Relaxed structures: GaAl2BN4

In GaAl2BN4, every N atom was replaced by P or As. Each began in the structure of GaAl2BN4, and the atoms and the lattice relaxed within its symmetry.

GaAl2BN4 (Cm), unstable to distortion according to a learned potential, relaxed in PBE (VASP):
{"group": "Cm", "cell": {"a": 20.845, "b": 2.907, "c": 5.198, "beta": 91.19}, "sites": [["Al", "2a", 0.0811, 0, 0.0856], ["Al", "2a", 0.1578, 0.5, 0.6794], ["Al", "2a", 0.2052, 0, 0.1826], ["Al", "2a", 0.3, 0, 0.5259], ["B", "2a", 0.0351, 0.5, 0.5808], ["B", "2a", 0.424, 0.5, 0.7075], ["Ga", "2a", 0.3343, 0.5, 0.0149], ["Ga", "2a", 0.4575, 0, 0.2131], ["N", "2a", 0.0489, 0.5, 0.2824], ["N", "2a", 0.067, 0, 0.7154], ["N", "2a", 0.1606, 0.5, 0.042], ["N", "2a", 0.2062, 0, 0.5494], ["N", "2a", 0.2932, 0, 0.1634], ["N", "2a", 0.3466, 0.5, 0.6442], ["N", "2a", 0.4265, 0.5, 0.0141], ["N", "2a", 0.4559, 0, 0.5994]]}

GaAl2BP4 (Cm), unstable to distortion according to a learned potential, relaxed in PBE (VASP):
{"group": "Cm", "cell": {"a": 25.036, "b": 3.632, "c": 6.443, "beta": 93.93}, "sites": [["Al", "2a", 0.0867, 0, 0.1176], ["Al", "2a", 0.1461, 0.5, 0.6303], ["Al", "2a", 0.2042, 0, 0.1551], ["Al", "2a", 0.2946, 0, 0.5243], ["B", "2a", 0.0319, 0.5, 0.6239], ["B", "2a", 0.4224, 0.5, 0.6876], ["Ga", "2a", 0.3393, 0.5, 0.0249], ["Ga", "2a", 0.4661, 0, 0.2078], ["P", "2a", 0.0622, 0, 0.7532], ["P", "2a", 0.064, 0.5, 0.3431], ["P", "2a", 0.1557, 0.5, 0.002], ["P", "2a", 0.1989, 0, 0.5225], ["P", "2a", 0.2983, 0, 0.1599], ["P", "2a", 0.3421, 0.5, 0.6636], ["P", "2a", 0.4349, 0.5, 0.0065], ["P", "2a", 0.4526, 0, 0.5776]]}
